Crystal record: BaMg6AgAu3 (Amm2)

This crystal was built from BaMg6Ag4 (P-6m2) by replacing 75% of the Ag by Au in an ordered pattern.

Structure relaxed by r2SCAN in the program VASP. Relaxed separately: the machine-learned potential PET-OMAD-S.

Computing times, on virtual CPUs of a shared Intel Xeon server
Method | k-points | One run
r2SCAN (VASP) | 5×5×7 | not given
r2SCAN (GPAW) | 5×5×7 | 15 min on 8 CPUs
r2SCAN+D4 (VASP) | 5×5×7 | not given
PET-OMAD-S | n/a | under 1 s on 1 CPU
One run is the wall time to compute the 11-atom cell from scratch, at fixed geometry with those k-points, plus any analysis of its bands, orbitals and charges, which differs between methods.

The density of states is a broadened average over interpolated bands, and can be 20% or more from the value at the Fermi level itself.

The crystal is orthorhombic (Amm2). Its primitive cell in fractional coordinates:
a, b, c = 7.965, 7.903, 4.416 Å; α, β, γ = 90°, 90°, 120.26°
Mg 0.5234 0.4623 0
Mg 0.9389 0.4623 0
Mg 0.5366 0.0732 0
Mg 0.2091 0.7987 0.5
Mg 0.5895 0.7987 0.5
Mg 0.2061 0.4121 0.5
Au 0.3356 0.6712 0
Au 0.802 0.2038 0.5
Au 0.4018 0.2038 0.5
Ag 0.7886 0.5772 0.5
Ba 0.0017 0.0034 0

At 0 K, PET-OMAD-S finds no imaginary vibration in a supercell of 22 atoms. Its r2SCAN energy of mixing from BaMg6Ag4 and BaMg6Au4 in the P-6m2 structure is −7 meV/atom.

Property | Method and value
Formation energy (eV/atom) | r2SCAN gives −0.485, PET-OMAD-S gives −0.455
Volume per atom (Å³) | r2SCAN gives 21.83, PET-OMAD-S gives 21.50
Bulk modulus (GPa) | PET-OMAD-S gives 55
Density of states within 0.4 eV of E_F (states/eV per atom) | r2SCAN gives 0.47

It has no band gap in r2SCAN.